Relaxed structures: Sc5Ru4Au

Films of Sc5Ru4Au were cut with (110) or (101) faces. Each has the bulk's composition, and bare surfaces. Indices refer to the conventional cell of the ordered crystal (P4/mmm). The in-plane lattice was held at the bulk's, and all atoms relaxed.

The (101) surface of Sc5Ru4Au (P4/mmm), 9.4 Å film, relaxed in r2SCAN:
30
Lattice="16.4633 0 0 0 3.2322 0 0 0 21.8047" pbc="T T F"
Sc 9.718 0 6.504
Ru 1.606 1.616 6.867
Sc 12.906 0 7.169
Ru 4.438 1.616 7.43
Au 7.536 1.616 7.521
Sc 16.126 0 7.792
Ru 10.85 1.616 8.119
Sc 2.603 0 8.624
Ru 14.044 1.616 8.864
Sc 5.583 0 8.985
Sc 8.981 0 9.527
Ru 0.67 1.616 9.764
Sc 12.096 0 10.147
Ru 3.85 1.616 10.512
Sc 15.195 0 10.902
Au 6.963 1.616 10.902
Ru 10.075 1.616 11.293
Sc 1.83 0 11.658
Ru 13.256 1.616 12.041
Sc 4.945 0 12.277
Sc 8.343 0 12.82
Ru 16.345 1.616 12.941
Sc 11.322 0 13.18
Ru 3.076 1.616 13.686
Sc 14.263 0 14.012
Au 6.389 1.616 14.284
Ru 9.488 1.616 14.375
Sc 1.019 0 14.636
Ru 12.32 1.616 14.938
Sc 4.208 0 15.301

The (101) surface of Sc5Ru4Au (P4/mmm), 9.4 Å film, relaxed in PBEsol:
30
Lattice="16.3234 0 0 0 3.2042 0 0 0 21.8047" pbc="T T F"
Sc 9.632 0 6.527
Ru 1.646 1.602 6.912
Sc 12.798 0 7.188
Ru 4.388 1.602 7.449
Au 7.452 1.602 7.525
Sc 15.988 0 7.806
Ru 10.757 1.602 8.144
Sc 2.582 0 8.686
Ru 13.929 1.602 8.88
Sc 5.539 0 8.999
Sc 8.885 0 9.517
Ru 0.659 1.602 9.77
Sc 11.993 0 10.14
Ru 3.825 1.602 10.532
Sc 15.065 0 10.902
Au 6.904 1.602 10.902
Ru 9.982 1.602 11.273
Sc 1.814 0 11.664
Ru 13.149 1.602 12.034
Sc 4.922 0 12.287
Sc 8.268 0 12.805
Ru 16.202 1.602 12.925
Sc 11.226 0 13.119
Ru 3.05 1.602 13.66
Sc 14.143 0 13.998
Au 6.355 1.602 14.28
Ru 9.42 1.602 14.356
Sc 1.009 0 14.616
Ru 12.162 1.602 14.893
Sc 4.176 0 15.277
